Magnetic moments of Li2CdFeF7 (Ima2)

The starting structure is that of Na2MgAlF7 (Ima2), with Al replaced by Fe, Na replaced by Li, and Mg replaced by Cd.

VASP relaxed the atoms and the lattice in PBE+U, with PBE PAW potentials (Li_sv, F, Fe_pv, Cd), a 520 eV cutoff, Gaussian smearing of 0.05 eV, U = 5.3 eV on Fe d and 4×4×4 k-points along the computed cell's own vectors. r2SCAN was run once at that geometry, with no U, from the same starting spins. The spins are collinear and spin–orbit coupling is left out, so no moment has an orbital part. An atom's moment is the part within a sphere round it, so the atoms' moments needn't add up to the cell's. In a test, such moments on V to Ni lay typically 0.2 to 0.4 μB from measured ordered moments. In a test, a search of spin orders like the one below ended with antiparallel spins for three in four known antiferromagnets, and with parallel ones for seven in eight ferromagnets.

Computing times, on virtual CPUs of a shared server
Method | k-points | Work | Runs | Total CPU time
PBE+U (VASP) | 4×4×4 | 1 cell of 22 atoms, relaxed | 4 | 2.6 h
r2SCAN (VASP) | 4×4×4 | 1 cell of 22 atoms, fixed geometry | 1 | 1.8 h
A total includes any relaxation, mostly from another method's geometry, and further runs for band edges, spin states, other properties or references, whose cells and meshes can differ.

A machine-learned potential finds that the relaxed structure, once disturbed, distorts and gains about 25 meV per atom or more. The atoms moved far, or the cell changed much in shape, as it relaxed. So its bonds may not be those of the starting structure. The PBE+U formation energy is against the pure elements, each relaxed by the same method but with no U on Fe. It includes the fitted corrections of Wang et al. (2021) that the Materials Project uses: −0.462 eV for each F and −2.256 eV for each Fe. In a test on known compounds, such values lay typically 0.05 eV per atom from measured enthalpies, and over 0.18 in one case of ten. It doesn't show whether the crystal is stable against other compounds.

The crystal is orthorhombic (Ima2). Its 22-atom cell in POSCAR format:
Li2CdFeF7
1.0
-5.6624 3.4773 3.8847
5.6624 -3.4773 3.8847
5.6624 3.4773 -3.8847
Li F Fe Cd
4 14 2 2
Direct
0.8309 0.9635 0.3673
0.5962 0.4635 0.6327
0.0193 0.0193 0
0.0193 0.5193 0.5
0.5645 0.9416 0.3598
0.5818 0.2047 0.6402
0.5818 0.4416 0.8771
0.5645 0.7047 0.1229
0.2057 0.5936 0.3815
0.2121 0.8243 0.6185
0.2121 0.0936 0.8878
0.2057 0.3243 0.1122
0.9629 0.6243 0.8387
0.7856 0.1243 0.1613
0.679 0.4146 0.2814
0.1332 0.3976 0.7186
0.1332 0.9146 0.2355
0.679 0.8976 0.7645
0.4078 0.4078 0
0.4078 0.9078 0.5
0.9089 0.3836 0.0253
0.3583 0.8836 0.9747

Spin moments in μB, in the same order of atoms:
PBE+U: 0.00 0.00 0.00 0.00 −0.07 −0.07 0.07 0.07 −0.06 −0.06 0.06 0.06 0.00 0.00 0.10 0.10 −0.10 −0.10 4.43 −4.43 0.00 0.00
r2SCAN: 0.00 0.00 0.00 0.00 −0.09 −0.09 0.09 0.09 −0.07 −0.07 0.07 0.07 0.00 0.00 0.12 0.12 −0.12 −0.12 4.29 −4.29 0.00 0.00

Net spin moment of the 22-atom cell: PBE+U gives 0.00 μB, r2SCAN gives 0.00 μB
Formation energy: PBE+U gives −2.763 eV/atom
Volume: PBE+U gives 13.91 Å³ per atom

In PBE+U the state given has antiparallel spins that cancel, and a gap at the computed k-points. Its spins started with sizes of 5 μB on Fe. The crystal was first relaxed from a start with parallel spins, and one other pattern of signs was then tried at that geometry. That lay 1 meV per atom of Fe below the first state, so it was relaxed in its turn and is the one given. The first had parallel spins, with a net moment of 10.00 μB for this cell. So small a difference leaves the true order open. The relaxation kept the symmetry of the atoms and their starting spins. Any distortions of under 0.02 Å were then averaged out.